Relaxed structures: NbC

Hydrostatic pressure was applied to NbC. The atoms and the lattice relaxed at each pressure.

NbC (Fm-3m), at 2 GPa, relaxed in PBEsol (VASP):
{"group": "Fm-3m", "cell": {"a": 4.439}, "sites": [["C", "4b", 0, 0, 0.5], ["Nb", "4a", 0, 0, 0]]}

NbC (Fm-3m), at 4 GPa, relaxed in PBEsol (VASP):
{"group": "Fm-3m", "cell": {"a": 4.43}, "sites": [["C", "4b", 0, 0, 0.5], ["Nb", "4a", 0, 0, 0]]}

NbC (Fm-3m), at 6 GPa, relaxed in PBEsol (VASP):
{"group": "Fm-3m", "cell": {"a": 4.422}, "sites": [["C", "4b", 0, 0, 0.5], ["Nb", "4a", 0, 0, 0]]}

NbC (Fm-3m), at 6 GPa, relaxed in LDA (Quantum ESPRESSO):
{"group": "Fm-3m", "cell": {"a": 4.4}, "sites": [["C", "4b", 0, 0, 0.5], ["Nb", "4a", 0, 0, 0]]}
